Relaxed structures: Cu2HgGeS4

Biaxial strain was applied to Cu2HgGeS4 in the (110) plane. Positive strain is tensile. The atoms and the rest of the lattice relaxed, so that the only stress is the imposed one.

Cu2HgGeS4 (I-42m), relaxed in HSE06:
{"group": "I-42m", "cell": {"a": 5.519, "c": 10.601}, "sites": [["Cu", "4d", 0, 0.5, 0.25], ["Ge", "2b", 0, 0, 0.5], ["Hg", "2a", 0, 0, 0], ["S", "8i", 0.2248, 0.2248, 0.6315]]}

Cu2HgGeS4 (I-42m), -1% biaxial strain in the (110) plane, relaxed in HSE06:
{"group": "Fmm2", "cell": {"a": 7.727, "b": 7.864, "c": 10.495}, "sites": [["Cu", "8b", 0.25, 0.25, 0.2488], ["Ge", "4a", 0, 0, 0.5], ["Hg", "4a", 0, 0, 0.9985], ["S", "8c", 0, 0.2244, 0.369], ["S", "8d", 0.2255, 0, 0.633]]}

Cu2HgGeS4 (I-42m), -1% biaxial strain in the (110) plane, relaxed in PBEsol:
{"group": "Fmm2", "cell": {"a": 7.64, "b": 7.782, "c": 10.354}, "sites": [["Cu", "8b", 0.25, 0.25, 0.2487], ["Ge", "4a", 0, 0, 0.5], ["Hg", "4a", 0, 0, 0.9982], ["S", "8c", 0, 0.2272, 0.3641], ["S", "8d", 0.2281, 0, 0.6381]]}

Cu2HgGeS4 (I-42m), -2% biaxial strain in the (110) plane, relaxed in HSE06:
{"group": "Fmm2", "cell": {"a": 7.649, "b": 7.926, "c": 10.389}, "sites": [["Cu", "8b", 0.25, 0.25, 0.2474], ["Ge", "4a", 0, 0, 0.5], ["Hg", "4a", 0, 0, 0.9969], ["S", "8c", 0, 0.224, 0.3696], ["S", "8d", 0.2261, 0, 0.6346]]}

Cu2HgGeS4 (I-42m), -2% biaxial strain in the (110) plane, relaxed in PBEsol:
{"group": "Fmm2", "cell": {"a": 7.563, "b": 7.852, "c": 10.249}, "sites": [["Cu", "8b", 0.25, 0.25, 0.2527], ["Ge", "4a", 0, 0, 0.4999], ["Hg", "4a", 0, 0, 0.0038], ["S", "8c", 0, 0.2267, 0.635], ["S", "8d", 0.2287, 0, 0.3604]]}

Cu2HgGeS4 (I-42m), -2% biaxial strain in the (110) plane, relaxed in r2SCAN:
{"group": "Fmm2", "cell": {"a": 7.632, "b": 7.918, "c": 10.285}, "sites": [["Cu", "8b", 0.25, 0.25, 0.2474], ["Ge", "4a", 0, 0, 0.5004], ["Hg", "4a", 0, 0, 0.9958], ["S", "8c", 0, 0.2241, 0.3666], ["S", "8d", 0.2266, 0, 0.638]]}

Cu2HgGeS4 (I-42m), -3% biaxial strain in the (110) plane, relaxed in HSE06:
{"group": "Fmm2", "cell": {"a": 7.571, "b": 7.99, "c": 10.283}, "sites": [["Cu", "8b", 0.25, 0.25, 0.2541], ["Ge", "4a", 0, 0, 0.5], ["Hg", "4a", 0, 0, 0.0048], ["S", "8c", 0, 0.2236, 0.6297], ["S", "8d", 0.2269, 0, 0.3638]]}

Cu2HgGeS4 (I-42m), -3% biaxial strain in the (110) plane, relaxed in PBEsol:
{"group": "Fmm2", "cell": {"a": 7.486, "b": 7.922, "c": 10.145}, "sites": [["Cu", "8b", 0.25, 0.25, 0.2543], ["Ge", "4a", 0, 0, 0.4999], ["Hg", "4a", 0, 0, 0.006], ["S", "8c", 0, 0.2264, 0.634], ["S", "8d", 0.2294, 0, 0.3588]]}

Cu2HgGeS4 (I-42m), -3% biaxial strain in the (110) plane, relaxed in r2SCAN:
{"group": "Fmm2", "cell": {"a": 7.554, "b": 7.987, "c": 10.18}, "sites": [["Cu", "8b", 0.25, 0.25, 0.2459], ["Ge", "4a", 0, 0, 0.5006], ["Hg", "4a", 0, 0, 0.9934], ["S", "8c", 0, 0.2236, 0.3675], ["S", "8d", 0.2275, 0, 0.6395]]}

Cu2HgGeS4 (I-42m), -3% biaxial strain in the (110) plane, other dimensions held, relaxed in HSE06:
{"group": "Fmm2", "cell": {"a": 7.571, "b": 7.805, "c": 10.283}, "sites": [["Cu", "8b", 0.25, 0.25, 0.2525], ["Ge", "4a", 0, 0, 0.4996], ["Hg", "4a", 0, 0, 0.0035], ["S", "8c", 0, 0.2245, 0.6313], ["S", "8d", 0.2268, 0, 0.3647]]}

Cu2HgGeS4 (I-42m), -3% biaxial strain in the (110) plane, other dimensions held, relaxed in PBEsol:
{"group": "Fmm2", "cell": {"a": 7.486, "b": 7.717, "c": 10.145}, "sites": [["Cu", "8b", 0.25, 0.25, 0.2525], ["Ge", "4a", 0, 0, 0.4996], ["Hg", "4a", 0, 0, 0.0038], ["S", "8c", 0, 0.227, 0.6355], ["S", "8d", 0.2291, 0, 0.3604]]}

Cu2HgGeS4 (I-42m), -3% biaxial strain in the (110) plane, other dimensions held, relaxed in r2SCAN:
{"group": "Fmm2", "cell": {"a": 7.554, "b": 7.788, "c": 10.18}, "sites": [["Cu", "8b", 0.25, 0.25, 0.2476], ["Ge", "4a", 0, 0, 0.5007], ["Hg", "4a", 0, 0, 0.9957], ["S", "8c", 0, 0.2245, 0.366], ["S", "8d", 0.2272, 0, 0.6382]]}
